Ni3Au3Pd2 (C222)

Ni3Au3Pd2 was built from Pt3Pd (I4/mmm) by replacing Pt by Ni, then replacing 50% of the Ni by Au in an ordered pattern.

r2SCAN: meta-GGA DFT, gave the structure
HSE06: hybrid DFT, relaxed for itself
PBEsol: plane-wave DFT, relaxed for itself

Computing times, on virtual CPUs of a shared AMD EPYC server
Method | k-points | One run
r2SCAN | 9×9×7 | 4 min on 2 CPUs
PBEsol | 9×9×7 | 2.7 min on 1 CPU
r2SCAN+rVV10 | 9×9×7 | 1.9 min on 2 CPUs
HSE06 | 7×7×6 | 3.1 min on 12 CPUs
HISS | 7×7×6 | 6.5 min on 12 CPUs
PBEsol+DMFT (w2dynamics) | 8×8×6 | not given
One run is the wall time to compute the 8-atom cell from scratch, at fixed geometry with those k-points, plus any analysis of its bands, orbitals and charges, which differs between methods. DMFT's k-points and times are for primitive cells, which can have fewer atoms, and one run covers its bands and all the iterations of its loop.

r2SCAN tends to overstate a metal's moments. HSE06 tends to make a metal's bands too wide and its moments too large, so a GGA is often nearer to measurement. The density of states is a broadened average over interpolated bands, and can be 20% or more from the value at the Fermi level itself. The spins were started parallel, and another order may lie lower.

The crystal is orthorhombic (C222). Its primitive cell in fractional coordinates:
a, b, c = 4.74, 4.74, 5.476 Å; α, β, γ = 90°, 90°, 109.42°
Pd 0 0 0
Pd 0.5 0.5 0.5
Au 0.5 0.5 0
Au 0.5 0 0.2643
Au 0 0.5 0.7357
Ni 0 0 0.5
Ni 0.5 0 0.7453
Ni 0 0.5 0.2547

Property | Method and value
Formation energy (eV/atom) | r2SCAN gives 0.063, HSE06 gives −0.175, PBEsol gives 0.067
Spin moment per atom (μB) | r2SCAN gives 0.36, HSE06 gives 0.38, PBEsol gives 0.23
Volume per atom (Å³) | r2SCAN gives 14.51, HSE06 gives 15.03, PBEsol gives 14.04
Bulk modulus (GPa) | PBEsol gives 195
Density of states within 0.4 eV of E_F (states/eV per atom) | r2SCAN gives 0.80, HSE06 gives 0.25, PBEsol gives 1.34
Shear modulus (GPa) | PBEsol gives 41

It has no band gap in r2SCAN, and the states at the Fermi level are mainly Ni d. It has none in HSE06 or HISS either. Dynamical mean-field theory (PBEsol+DMFT in w2dynamics; U = 8.5 eV and J = 0.93 eV on Ni d; U = 5.1 eV and J = 0.7 eV on Pd d) describes the paramagnet at 600 K. Such results depend on U and J. The paramagnet is a Fermi liquid. It has a mass enhancement of 4.7 and unscreened d moments of up to 0.8 μB.

At 0 K, r2SCAN finds it unstable, with imaginary vibration at the zone centre (down to 199i cm⁻¹), though PBEsol finds no imaginary vibration at the zone centre. In r2SCAN it is unstable against its elements.